Relaxed structures: GaS

Shear strain was applied to GaS between [1-100] and [11-20]. The strain is the decrease of the right angle between them, in hundredths of a radian. Only the atoms relaxed in the strained cells.

GaS (P63mc), relaxed in PBE+D3(BJ):
{"group": "P6_3mc", "cell": {"a": 3.591, "c": 30.821}, "sites": [["Ga", "2a", 0, 0, 0.0409], ["Ga", "2a", 0, 0, 0.4615], ["Ga", "2b", "1/3", "2/3", 0.2109], ["Ga", "2b", "1/3", "2/3", 0.2904], ["S", "2a", 0, 0, 0.1757], ["S", "2a", 0, 0, 0.3257], ["S", "2b", "1/3", "2/3", 0.4262], ["S", "2b", "1/3", "2/3", 0.5762]]}

GaS (P63mc), +1.12% shear strain between [1-100] and [11-20], relaxed in PBE+D3(BJ):
{"group": "P2_1", "cell": {"a": 3.574, "b": 30.821, "c": 3.591, "beta": 119.52}, "sites": [["Ga", "2a", 0, 0.5385, 0.9996], ["Ga", "2a", 0, 0.4591, 0.9996], ["Ga", "2a", 0.3334, 0.7096, 0.6657], ["Ga", "2a", 0.3334, 0.7891, 0.6653], ["S", "2a", 0, 0.8243, 0.0005], ["S", "2a", 0, 0.1743, 0.999], ["S", "2a", 0.3334, 0.5738, 0.6643], ["S", "2a", 0.3334, 0.4238, 0.6642]]}

GaS (P63mc), +2.25% shear strain between [1-100] and [11-20], relaxed in PBE+D3(BJ):
{"group": "P2_1", "cell": {"a": 3.556, "b": 30.821, "c": 3.592, "beta": 119.03}, "sites": [["Ga", "2a", 0, 0.5385, 0.9993], ["Ga", "2a", 0, 0.4591, 0.9992], ["Ga", "2a", 0.3334, 0.7096, 0.6646], ["Ga", "2a", 0.3334, 0.7891, 0.6638], ["S", "2a", 0, 0.3243, 0.999], ["S", "2a", 0.0001, 0.1743, 0.9981], ["S", "2a", 0.3335, 0.5738, 0.6619], ["S", "2a", 0.3335, 0.4238, 0.6618]]}

GaS (P63mc), +3.38% shear strain between [1-100] and [11-20], relaxed in PBE+D3(BJ):
{"group": "P2_1", "cell": {"a": 3.539, "b": 30.821, "c": 3.592, "beta": 118.54}, "sites": [["Ga", "2a", 0, 0.0385, 0.0011], ["Ga", "2a", 0, 0.4591, 0.9987], ["Ga", "2a", 0.3335, 0.7096, 0.6637], ["Ga", "2a", 0.3336, 0.7891, 0.6626], ["S", "2a", 0, 0.3243, 0.9983], ["S", "2a", 0.0001, 0.1743, 0.997], ["S", "2a", 0.3336, 0.5738, 0.6596], ["S", "2a", 0.3336, 0.4238, 0.6593]]}
